Crystal record: V4Nb4Mo (I4/mmm)

This crystal was derived from Ta4Nb4Mo (I4/mmm) by replacing Ta by V.

VASP relaxed the cell in r2SCAN, with PBE PAW potentials (V_sv, Nb_sv, Mo_sv), a 500 eV cutoff, Gaussian smearing of 0.1 eV. A copy was also relaxed with PBEsol (VASP) and the machine-learned potential PET-OMat-S.

Computing times, on virtual CPUs of a shared Intel Xeon server
Method | k-points | One run
r2SCAN (VASP) | 9×9×9 | not given
r2SCAN (GPAW) | 9×9×9 | 16 min on 8 CPUs
PBEsol (VASP) | 9×9×9 | not given
MS-B86bl (VASP) | 9×9×9 | not given
PET-OMat-S | n/a | under 1 s on 1 CPU
PBEsol+DMFT (w2dynamics) | 12×12×12 | not given
One run is the wall time to compute the 9-atom cell from scratch, at fixed geometry with those k-points, plus any analysis of its bands, orbitals and charges, which differs between methods. DMFT's k-points and times are for primitive cells, which can have fewer atoms, and one run covers its bands and all the iterations of its loop.

The density of states is a broadened average over interpolated bands, and can be 20% or more from the value at the Fermi level itself.

data_V4Nb4Mo
_symmetry_space_group_name_H-M 'I4/mmm'
_symmetry_Int_Tables_number 139
_cell_length_a 9.455
_cell_length_b 9.455
_cell_length_c 3.15
_cell_angle_alpha 90
_cell_angle_beta 90
_cell_angle_gamma 90
loop_
_atom_site_label
_atom_site_fract_x
_atom_site_fract_y
_atom_site_fract_z
Nb1 0 0.3239 0
Mo1 0 0 0
V1 0.3367 0.3367 0

Formation energy (eV/atom): r2SCAN gives 0.029, PBEsol gives 0.024, PET-OMat-S gives 0.041
Volume per atom (Å³): r2SCAN gives 15.64, PBEsol gives 15.23, PET-OMat-S gives 15.93
Density of states at E_F (states/eV per atom): r2SCAN gives 1.37, PBEsol gives 1.38

It has no band gap in r2SCAN, and the states at the Fermi level are mainly V d and Nb d. Dynamical mean-field theory (PBEsol+DMFT in w2dynamics; U = 3.2 eV and J = 0.53 eV on Mo d; U = 3 eV and J = 0.48 eV on Nb d; U = 4.9 eV and J = 0.64 eV on V d) describes the paramagnet at 600 K. Such results depend on U and J. The paramagnet is a Fermi liquid. It has a mass enhancement of 1.3 and no large unscreened d moment.

At 0 K, PET-OMat-S finds almost no stiffness against one strain. In r2SCAN it is unstable against its elements.